Relaxed structures: ErAu2In

One point defect at a time was put into ErAu2In: In vacancy; Er-on-In antisite; Er vacancy. The perfect cell has 32 atoms. Its lattice was held, and the atoms relaxed.

ErAu2In (Fm-3m), spin-polarized, relaxed in PBEsol:
{"group": "Fm-3m", "cell": {"a": 6.887}, "sites": [["Au", "8c", 0.25, 0.25, 0.25], ["Er", "4a", 0, 0, 0], ["In", "4b", 0, 0, 0.5]]}

ErAu2In (Fm-3m), spin-polarized, relaxed in r2SCAN:
{"group": "Fm-3m", "cell": {"a": 6.926}, "sites": [["Au", "8c", 0.25, 0.25, 0.25], ["Er", "4a", 0, 0, 0], ["In", "4b", 0, 0, 0.5]]}

A neutral In vacancy in ErAu2In (Fm-3m), 32-atom cell, spin-polarized, relaxed in PBEsol:
{"group": "Fm-3m", "cell": {"a": 13.774}, "sites": [["Au", "32f", 0.1236, 0.1236, 0.1236], ["Au", "32f", 0.1255, 0.1255, 0.3745], ["Er", "8c", 0.25, 0.25, 0.25], ["Er", "24e", 0, 0, 0.253], ["In", "4a", 0, 0, 0], ["In", "24d", 0, 0.25, 0.25]]}
